Relaxed structures: Pd2Se3

Hydrostatic pressure was applied to Pd2Se3. The atoms and the lattice relaxed at each pressure.

Pd2Se3 (R-3m), at 1 GPa, relaxed in r2SCAN+rVV10:
{"group": "R-3m", "cell": {"a": 3.698, "c": 23.716}, "sites": [["Pd", "6c", 0, 0, 0.4008], ["Se", "3a", 0, 0, 0], ["Se", "6c", 0, 0, 0.2122]]}

Pd2Se3 (R-3m), at 1 GPa, relaxed in rVV10:
{"group": "R-3m", "cell": {"a": 3.779, "c": 24.314}, "sites": [["Pd", "6c", 0, 0, 0.4008], ["Se", "3a", 0, 0, 0], ["Se", "6c", 0, 0, 0.2128]]}

Pd2Se3 (R-3m), at 2 GPa, relaxed in r2SCAN+rVV10:
{"group": "R-3m", "cell": {"a": 3.688, "c": 23.586}, "sites": [["Pd", "6c", 0, 0, 0.4008], ["Se", "3a", 0, 0, 0], ["Se", "6c", 0, 0, 0.2117]]}

Pd2Se3 (R-3m), at 2 GPa, relaxed in rVV10:
{"group": "R-3m", "cell": {"a": 3.767, "c": 24.169}, "sites": [["Pd", "6c", 0, 0, 0.4008], ["Se", "3a", 0, 0, 0], ["Se", "6c", 0, 0, 0.2123]]}

Pd2Se3 (R-3m), at 3 GPa, relaxed in r2SCAN+rVV10:
{"group": "R-3m", "cell": {"a": 3.678, "c": 23.468}, "sites": [["Pd", "6c", 0, 0, 0.4009], ["Se", "3a", 0, 0, 0], ["Se", "6c", 0, 0, 0.2112]]}

Pd2Se3 (R-3m), at 3 GPa, relaxed in rVV10:
{"group": "R-3m", "cell": {"a": 3.755, "c": 24.041}, "sites": [["Pd", "6c", 0, 0, 0.4009], ["Se", "3a", 0, 0, 0], ["Se", "6c", 0, 0, 0.2118]]}
